Computed properties of Hf2ZrSn3N8 (C2/m)

This crystal was modelled from Hf3Ge3N8 (R-3m; itself made from Ge3N4 by substitution) by replacing Ge by Sn, then replacing 33.3% of the Hf by Zr in an ordered pattern.

PBEsol: plane-wave DFT (VASP), gave the structure
PBEsol0: hybrid DFT (VASP), at the PBEsol geometry
PET-OMat-S: machine-learned potential, relaxed for itself

Computing times, on virtual CPUs of a shared server
Method | k-points | One run
PBEsol (VASP) | 5×5×5 | 3.1 min on 4 CPUs
SCAN (VASP) | 5×5×5 | 15 min on 2 CPUs
PBEsol0 (VASP) | 3×3×3 | 17 min on 12 CPUs
PET-OMat-S | n/a | under 1 s on 1 CPU
One run is the wall time to compute the 14-atom cell from scratch, at fixed geometry with those k-points, plus any analysis of its bands, orbitals and charges, which differs between methods.

The crystal is monoclinic (C2/m). Its primitive cell in POSCAR format:
Hf2ZrSn3N8
1.0
-3.1615 -4.5194 3.2051
-6.3821 0.0034 -0.0045
-3.166 -4.5184 -3.2081
N Sn Zr Hf
8 3 1 2
Direct
0.2414 0.7736 0.2463
0.7586 0.7537 0.2264
0.226 0.7562 0.7562
0.7621 0.7587 0.7587
0.774 0.2438 0.2438
0.2379 0.2413 0.2413
0.7586 0.2264 0.7537
0.2414 0.2463 0.7736
0 0 0
0.6269 0.6259 0.6259
0.3731 0.3741 0.3741
0.5 0 0
0 0 0.5
0 0.5 0

Hf has 6 N at 2.17 to 2.18 Å; Zr has 6 N at 2.19 to 2.20 Å.

At 0 K, PET-OMat-S finds no imaginary vibration at the zone centre.

Method | Band gap (eV) | Formation energy (eV/atom) | Volume per atom (Å³) | Bulk modulus (GPa)
PBEsol | 0.06 | −0.823 | 13.22 | n/a
PBEsol0 | 1.86 | n/a | n/a | n/a
PET-OMat-S | n/a | −0.729 | 13.60 | 173

The PBEsol gap is so narrow that the bands may be crossed or inverted.